Relaxed structures: LiPd

In LiPd, every Li atom was replaced by Cd or In. Each began in the structure of LiPd, and the atoms and the lattice relaxed within its symmetry.

CdPd (P-6m2), relaxed in PBEsol:
{"group": "P-6m2", "cell": {"a": 2.964, "c": 4.399}, "sites": [["Cd", "1a", 0, 0, 0], ["Pd", "1d", "1/3", "2/3", 0.5]]}

CdPd (P-6m2), relaxed in r2SCAN:
{"group": "P-6m2", "cell": {"a": 3.016, "c": 4.381}, "sites": [["Cd", "1a", 0, 0, 0], ["Pd", "1d", "1/3", "2/3", 0.5]]}

InPd (P-6m2), relaxed in PBEsol:
{"group": "P-6m2", "cell": {"a": 3.156, "c": 4.139}, "sites": [["In", "1a", 0, 0, 0], ["Pd", "1d", "1/3", "2/3", 0.5]]}

InPd (P-6m2), relaxed in r2SCAN:
{"group": "P-6m2", "cell": {"a": 3.205, "c": 4.124}, "sites": [["In", "1a", 0, 0, 0], ["Pd", "1d", "1/3", "2/3", 0.5]]}

InPd (P-6m2), held on the lattice of LiPd, relaxed in PBEsol:
{"group": "P-6m2", "cell": {"a": 2.74, "c": 4.15}, "sites": [["In", "1a", 0, 0, 0], ["Pd", "1d", "1/3", "2/3", 0.5]]}

InPd (P-6m2), held on the lattice of LiPd, relaxed in r2SCAN:
{"group": "P-6m2", "cell": {"a": 2.77, "c": 4.13}, "sites": [["In", "1a", 0, 0, 0], ["Pd", "1d", "1/3", "2/3", 0.5]]}
